Computed properties of Ag3AsSe4 (I-42m)

This crystal was built from Cu3AsSe4 (I-42m) by replacing Cu by Ag.

Method
PBE: plane-wave DFT (VASP), gave the structure
PET-OMat-S: machine-learned potential, relaxed for itself

Computing times, on virtual CPUs of a shared server
Method | k-points | One run
PBE (VASP) | 9×9×9 | 4.4 min on 2 CPUs
PET-OMat-S | n/a | under 1 s on 1 CPU
One run is the wall time to compute the 8-atom cell from scratch, at fixed geometry with those k-points, plus any analysis of its bands, orbitals and charges, which differs between methods.

Structure
{"space_group": "I-42m (No. 121)", "abc_angstrom": [6.045, 6.045, 11.785], "angles": [90, 90, 90], "sites": [["Ag", "4d", 0, 0.5, 0.25], ["Ag", "2b", 0, 0, 0.5], ["As", "2a", 0, 0, 0], ["Se", "8i", 0.2305, 0.2305, 0.1192]]}

Ag has 4 Se at 2.64 to 2.70 Å; As has 4 Se at 2.42 Å.

Properties
Method | Formation energy (eV/atom) | Volume per atom (Å³) | Bulk modulus (GPa) | Highest TO phonon at Γ (cm⁻¹)
PBE | −0.074 | 26.91 | n/a | n/a
PET-OMat-S | −0.077 | 26.90 | 45 | 228

It has no band gap in PBE. Local-orbital vdW-DF-C09 in the program SIESTA disagrees on the formation energy, giving 0.064 eV/atom.

Stability
At 0 K, local-orbital vdW-DF-C09 in the program SIESTA finds a vibration that is very soft or unstable.